Computed properties of Fe3Se4 (P63/m)

Fe3Se4 was built from Ti3Se4 (P63/m) by replacing Ti by Fe.

VASP relaxed the cell in PBEsol, with PBE PAW potentials (Fe, Se), a 500 eV cutoff, Gaussian smearing of 0.1 eV. That geometry also served for the hybrid HSE06 (VASP) and r2SCAN (VASP). A copy was also relaxed with the machine-learned potential PET-OMat-S.

Computing times, on virtual CPUs of a shared AMD EPYC server
Method | k-points | One run
PBEsol (VASP) | 4×4×9 | not given
r2SCAN (VASP) | 4×4×9 | not given
HSE06 (VASP) | 2×2×5 | not given
PET-OMat-S | n/a | under 1 s on 1 CPU
PBEsol+DMFT (w2dynamics) | 10×4×4 | 12 min on 8 CPUs
One run is the wall time to compute the 14-atom cell from scratch, at fixed geometry with those k-points, plus any analysis of its bands, orbitals and charges, which differs between methods. DMFT's k-points and times are for primitive cells, which can have fewer atoms, and one run covers its bands and all the iterations of its loop.

The density of states is a broadened average over interpolated bands, and can be 20% or more from the value at the Fermi level itself. The spins were started parallel, and another order may lie lower.

Formation energy (eV/atom): PBEsol gives −0.228, PET-OMat-S gives −0.172
Spin moment per atom (μB): PBEsol gives 0.70, HSE06 gives 0.83, r2SCAN gives 0.99
Volume per atom (Å³): PBEsol gives 17.20, PET-OMat-S gives 18.50
Bulk modulus (GPa): PET-OMat-S gives 37
Density of states within 0.4 eV of E_F (states/eV per atom): PBEsol gives 0.95, r2SCAN gives 0.77

It has no band gap in PBEsol, and the states at the Fermi level are mainly Fe d. In Quantum ESPRESSO, PBEsol gives a spin moment per atom of 0.76 μB. Dynamical mean-field theory (PBEsol+DMFT in w2dynamics; U = 6.6 eV and J = 0.82 eV on Fe d; a static U of 3 eV on Se p) describes the paramagnet at 600 K. Such results depend on U and J, and some true Mott insulators stay metals. The paramagnet is a metal whose quasiparticles are damped, so its mass enhancement is rough. It has a mass enhancement of 2.5 and unscreened d moments of up to 1.1 μB.

At 0 K, PET-OMat-S finds no imaginary vibration in a supercell of 28 atoms.

data_Fe3Se4
_symmetry_space_group_name_H-M 'P63/m'
_symmetry_Int_Tables_number 176
_cell_length_a 8.797
_cell_length_b 8.797
_cell_length_c 3.594
_cell_angle_alpha 90
_cell_angle_beta 90
_cell_angle_gamma 120
loop_
_atom_site_label
_atom_site_fract_x
_atom_site_fract_y
_atom_site_fract_z
Fe1 0.4978 0.1355 0.25
Se1 0.3333 0.6667 0.25
Se2 0.3336 0.3022 0.25